Crystal record: SrCdSi3 (I4mm)

SrCdSi3 was modelled from SrAuSi3 (I4mm) by replacing Au by Cd.

Structure relaxed by PBE in the program VASP. Relaxed separately: the machine-learned potential PET-MAD-S 1.6.

Computing times, on virtual CPUs of a shared server
Method | k-points | One run
PBE (VASP) | 9×9×9 | 56 s on 1 CPU
PET-MAD-S 1.6 | n/a | 1.4 s on 1 CPU
One run is the wall time to compute the 5-atom cell from scratch, at fixed geometry with those k-points, plus any analysis of its bands, orbitals and charges, which differs between methods.

The density of states is a broadened average over interpolated bands, and can be 20% or more from the value at the Fermi level itself. PBE: This metal's shear constants change too much with the k-mesh or smearing to give.

The crystal is tetragonal (I4mm). Its primitive cell in POSCAR format:
SrCdSi3
1.0
-4.6393 0 0
0 4.6393 0
2.3197 -2.3197 -5.0209
Si Sr Cd
3 1 1
Direct
0.6388 0.6388 0.2777
0.235 0.735 0.4701
0.735 0.235 0.4701
0.9928 0.9928 0.9856
0.3758 0.3758 0.7515

At 0 K, PET-MAD-S 1.6 finds a vibration that is very soft or unstable.

Formation energy (eV/atom): PBE gives −0.085, PET-MAD-S 1.6 gives −0.058
Volume per atom (Å³): PBE gives 21.61, PET-MAD-S 1.6 gives 21.13
Density of states at E_F (states/eV per atom): PBE gives 0.32

It has no band gap in PBE.